Relaxed structures: TiNb5Ge3

In TiNb5Ge3, a fraction x of the Nb atoms was replaced by Ta. Every composition used one cell of 9 atoms with 5 of these sites, and the atoms and the lattice relaxed.

TiNb5Ge3 (R3), relaxed in PBEsol (our DFT code):
{"group": "R3", "cell": {"a": 5.713, "c": 16.826}, "sites": [["Ge", "9b", 0.0004, 0.3316, 0.9999], ["Nb", "3a", 0, 0, 0.2263], ["Nb", "3a", 0, 0, 0.5605], ["Nb", "9b", 0.0012, 0.6668, 0.1062], ["Ti", "3a", 0, 0, 0.8948]]}

TiNb5Ge3 (R3), relaxed in MS1 (VASP):
{"group": "R3", "cell": {"a": 5.785, "c": 16.667}, "sites": [["Ge", "9b", 0.0004, 0.3329, 0], ["Nb", "3a", 0, 0, 0.4386], ["Nb", "3a", 0, 0, 0.7721], ["Nb", "9b", 0.0007, 0.665, 0.2285], ["Ti", "3a", 0, 0, 0.1038]]}

TiNb5Ge3 (R3), relaxed in HSE06 (our DFT code):
{"group": "R3", "cell": {"a": 5.818, "c": 16.541}, "sites": [["Ge", "9b", 0.0006, 0.3315, 0.0001], ["Nb", "3a", 0, 0, 0.4379], ["Nb", "3a", 0, 0, 0.7713], ["Nb", "9b", 0.0009, 0.6689, 0.5625], ["Ti", "3a", 0, 0, 0.1029]]}

TiTa2Nb3Ge3 (R3), unstable to distortion according to a learned potential, relaxed in r2SCAN (our DFT code):
{"group": "R3", "cell": {"a": 5.8, "c": 16.756}, "sites": [["Ge", "9b", 0.0001, 0.3313, 0], ["Nb", "9b", 0.0009, 0.6656, 0.2287], ["Ta", "3a", 0, 0, 0.4383], ["Ta", "3a", 0, 0, 0.772], ["Ti", "3a", 0, 0, 0.1036]]}

TiTa2Nb3Ge3 (R3), unstable to distortion according to a learned potential, relaxed in MS1 (VASP):
{"group": "R3", "cell": {"a": 5.736, "c": 16.829}, "sites": [["Ge", "9b", 0.0007, 0.3335, 0.6668], ["Nb", "9b", 0.0025, 0.6688, 0.1056], ["Ta", "3a", 0, 0, 0.2269], ["Ta", "3a", 0, 0, 0.5604], ["Ti", "3a", 0, 0, 0.8958]]}

TiTa2Nb3Ge3 (R3), unstable to distortion according to a learned potential, relaxed in HSE06 (our DFT code):
{"group": "R3", "cell": {"a": 5.765, "c": 16.814}, "sites": [["Ge", "9b", 0, 0.3307, 0.0003], ["Nb", "9b", 0.0014, 0.6669, 0.1046], ["Ta", "3a", 0, 0, 0.2275], ["Ta", "3a", 0, 0, 0.5614], ["Ti", "3a", 0, 0, 0.8965]]}

TiTa3Nb2Ge3 (R3), unstable to distortion according to a learned potential, relaxed in PBEsol (our DFT code):
{"group": "R3", "cell": {"a": 5.664, "c": 17.059}, "sites": [["Ge", "9b", 0.0009, 0.3317, 0.9995], ["Nb", "3a", 0, 0, 0.2258], ["Nb", "3a", 0, 0, 0.5602], ["Ta", "9b", 0.0005, 0.6661, 0.1069], ["Ti", "3a", 0, 0, 0.8947]]}

TiTa3Nb2Ge3 (R3), unstable to distortion according to a learned potential, relaxed in r2SCAN (our DFT code):
{"group": "R3", "cell": {"a": 5.774, "c": 16.852}, "sites": [["Ge", "9b", 0.0021, 0.3353, 0.667], ["Nb", "3a", 0, 0, 0.4385], ["Nb", "3a", 0, 0, 0.7725], ["Ta", "9b", 0, 0.6679, 0.5615], ["Ti", "3a", 0, 0, 0.1035]]}

TiTa3Nb2Ge3 (R3), unstable to distortion according to a learned potential, relaxed in MS1 (VASP):
{"group": "R3", "cell": {"a": 5.706, "c": 16.926}, "sites": [["Ge", "9b", 0.0014, 0.3344, 0.6665], ["Nb", "3a", 0, 0, 0.2264], ["Nb", "3a", 0, 0, 0.5603], ["Ta", "9b", 0.002, 0.6677, 0.1062], ["Ti", "3a", 0, 0, 0.8953]]}

TiTa3Nb2Ge3 (R3), unstable to distortion according to a learned potential, relaxed in HSE06 (our DFT code):
{"group": "R3", "cell": {"a": 5.741, "c": 16.925}, "sites": [["Ge", "9b", 0.002, 0.3352, 0.6673], ["Nb", "3a", 0, 0, 0.4386], ["Nb", "3a", 0, 0, 0.7726], ["Ta", "9b", 0.0013, 0.6668, 0.2279], ["Ti", "3a", 0, 0, 0.1033]]}

TiTa4NbGe3 (R3), unstable to distortion according to a learned potential, relaxed in r2SCAN (our DFT code):
{"group": "R3", "cell": {"a": 5.752, "c": 16.939}, "sites": [["Ge", "9b", 0.0004, 0.332, 0.9997], ["Nb", "3a", 0, 0, 0.2271], ["Ta", "3a", 0, 0, 0.5612], ["Ta", "9b", 0.0012, 0.667, 0.1054], ["Ti", "3a", 0, 0, 0.8963]]}

TiTa4NbGe3 (R3), unstable to distortion according to a learned potential, relaxed in MS1 (VASP):
{"group": "R3", "cell": {"a": 5.685, "c": 16.995}, "sites": [["Ge", "9b", 0.002, 0.334, 0.6665], ["Nb", "3a", 0, 0, 0.2264], ["Ta", "3a", 0, 0, 0.5596], ["Ta", "9b", 0.0025, 0.6681, 0.1064], ["Ti", "3a", 0, 0, 0.8951]]}

TiTa4NbGe3 (R3), unstable to distortion according to a learned potential, relaxed in HSE06 (our DFT code):
{"group": "R3", "cell": {"a": 5.722, "c": 17.029}, "sites": [["Ge", "9b", 0.001, 0.3357, 0.6662], ["Nb", "3a", 0, 0, 0.2267], ["Ta", "3a", 0, 0, 0.5612], ["Ta", "9b", 0.0001, 0.6671, 0.439], ["Ti", "3a", 0, 0, 0.8965]]}

TiTa5Ge3 (R3), relaxed in MS1 (VASP):
{"group": "R3", "cell": {"a": 5.661, "c": 17.068}, "sites": [["Ge", "9b", 0.0008, 0.3314, 0.9999], ["Ta", "3a", 0, 0, 0.2256], ["Ta", "3a", 0, 0, 0.5598], ["Ta", "9b", 0.0014, 0.6669, 0.1066], ["Ti", "3a", 0, 0, 0.8949]]}

TiTa5Ge3 (R3), relaxed in HSE06 (our DFT code):
{"group": "R3", "cell": {"a": 5.706, "c": 17.111}, "sites": [["Ge", "9b", 0.0029, 0.3357, 0.6669], ["Ta", "3a", 0, 0, 0.4392], ["Ta", "3a", 0, 0, 0.7734], ["Ta", "9b", 0.0013, 0.6675, 0.2276], ["Ti", "3a", 0, 0, 0.1039]]}
